LuAlSi2 (P-3m1)

LuAlSi2 was modelled from LaAlSi2 (P-3m1) by replacing La by Lu.

The geometry is from r2SCAN (our DFT code, 500 eV cutoff) under symmetry constraints. Values from PBEsol (our DFT code) and the machine-learned potential SevenNet-l3i5 follow a separate relaxation.

Computing times, on virtual CPUs of a shared AMD EPYC server
Method | k-points | One run
r2SCAN (our DFT code) | 10×10×3 | 39 s on 1 CPU
PBEsol (our DFT code) | 10×10×3 | 19 s on 1 CPU
MS2 (VASP) | 10×10×3 | not given
HSE06 (our DFT code) | 8×8×3 | 56 s on 4 CPUs
HISS (our DFT code) | 8×8×3 | 59 s on 4 CPUs
SevenNet-l3i5 | n/a | under 1 s on 1 CPU
One run is the wall time to compute the 8-atom cell from scratch, at fixed geometry with those k-points, plus any analysis of its bands, orbitals and charges, which differs between methods.

The resistivity is only the part that phonons cause in a perfect, ordered crystal, by the Boltzmann equation with harmonic phonons and no thermal expansion. In tests, half of 74 compounds measured 1.1 to 2 times r2SCAN's value, or 1.2 to 2.1 times PBEsol's, in part from their defects. A quarter measured more, carbides often several times as much, and a few about a third less than was computed. The mean over directions is the inverse of the mean conductivity, and is near a polycrystal's value.

The crystal is trigonal (P-3m1). Its primitive cell in extended XYZ format, in Å:
8
Lattice="4.0784 0 0 -2.0392 3.532 0 0 0 10.3715" pbc="T T T"
Al 0 2.355 4.262
Al 2.039 1.177 6.109
Si 0 2.355 0.08
Si 2.039 1.177 10.291
Si 0 2.355 6.818
Si 2.039 1.177 3.553
Lu 0 0 1.802
Lu 0 0 8.569

Formation energy (eV/atom): r2SCAN gives −0.405, PBEsol gives −0.413, SevenNet-l3i5 gives −0.380
Volume per atom (Å³): r2SCAN gives 18.67, PBEsol gives 18.31, SevenNet-l3i5 gives 19.19
Resistivity from phonons at 300 K (mean over directions), in μΩ cm: r2SCAN gives 23.7, PBEsol gives 22.8
Bulk modulus (GPa): PBEsol gives 88, SevenNet-l3i5 gives 85

It has no band gap in r2SCAN. It has none in HSE06 or HISS either.

At 0 K, r2SCAN finds no imaginary vibration in a supercell of 256 atoms.